Computed properties of ScInMnMoO6 (R3)

This crystal was derived from Sc2MnTiO6 (R3) by replacing Ti by Mo, then replacing 50% of the Sc by In in an ordered pattern.

Method
r2SCAN: meta-GGA DFT (VASP), gave the structure
PBEsol: plane-wave DFT (VASP), relaxed for itself
PET-OMat-S: machine-learned potential, relaxed for itself
LDA: plane-wave DFT (GPAW), at the r2SCAN geometry

Computing times, on virtual CPUs of a shared AMD EPYC server
Method | k-points | One run
r2SCAN (VASP) | 7×7×7 | not given
PBEsol (VASP) | 7×7×7 | not given
LDA (GPAW) | 7×7×7 | 5.3 min on 8 CPUs
rSCAN (VASP) | 7×7×7 | not given
OFR2 (VASP) | 7×7×7 | not given
PET-OMat-S | n/a | under 1 s on 1 CPU
PBEsol+DMFT (w2dynamics) | 8×8×8 | not given
One run is the wall time to compute the 10-atom cell from scratch, at fixed geometry with those k-points, plus any analysis of its bands, orbitals and charges, which differs between methods. DMFT's k-points and times are for primitive cells, which can have fewer atoms, and one run covers its bands and all the iterations of its loop.

r2SCAN often misses the gap of magnetic compounds like this one. The formation energy's elemental references include antiferromagnetic fcc Mn. Optical values are for the mean permittivity over polarisations, from direct transitions, broadened by 0.1 eV or more, and lack excitons, local fields and phonons. They have a k-mesh of their own (10×10×10), which can leave them a few per cent off. In tests on transparent crystals, the index at 589 nm was typically 11% too high in PBEsol and 6% too high in r2SCAN. Where d or f shells are partly filled, semilocal DFT can put their empty levels several eV too low, or make an insulator a metal, and the spectrum is then far off. In tests on known crystals, the index and extinction at 193 nm were typically 0.1 off, and at times 0.6. The spins were started parallel, and another order may lie lower.

Properties
Property | r2SCAN | PBEsol | PET-OMat-S | LDA
Formation energy (eV/atom) | −2.378 | −2.075 | n/a | n/a
Spin moment per atom (μB) | 0.70 | 0.70 | n/a | 0.69
Volume per atom (Å³) | 11.86 | 11.64 | 12.40 | n/a
Reflectance at 589 nm (%) | 12.2 | 17.9 | n/a | n/a
Refractive index at 589 nm | 2.07 | 2.41 | n/a | n/a
Extinction coefficient at 193 nm | 1.06 | 1.36 | n/a | n/a

It has no band gap in r2SCAN. The hybrid HSE06 in the program VASP has no result, as it failed a test of convergence. Dynamical mean-field theory (PBEsol+DMFT in w2dynamics; U = 6.8 eV and J = 0.76 eV on Mn d; U = 3.7 eV and J = 0.53 eV on Mo d; a static U of 8 eV on O p) describes the paramagnet at 600 K. Such results depend on U and J, and a gap is typically 0.6 eV off. The paramagnet is an insulator, whose states are 75% Mo and Mn d just below the gap and 78% just above. It has a gap of about 0.5 eV and unscreened d moments of up to 4.8 μB.

Stability
At 0 K, PET-OMat-S finds no imaginary vibration in a supercell of 80 atoms. Its r2SCAN energy of mixing from Sc2MnMoO6 and In2MnMoO6 in the R3 structure is +7 meV/atom.

Structure
Trigonal, R3 (No. 146, hexagonal axes), with a = 5.375 Å, c = 14.218 Å
O 9b (0.0132, 0.3165, 0.1117), 9b (0.0396, 0.6563, 0.2769)
In 3a (0, 0, 0.2195)
Sc 3a (0, 0, 0.7199)
Mo 3a (0, 0, 0.5109)
Mn 3a (0, 0, 0.0050)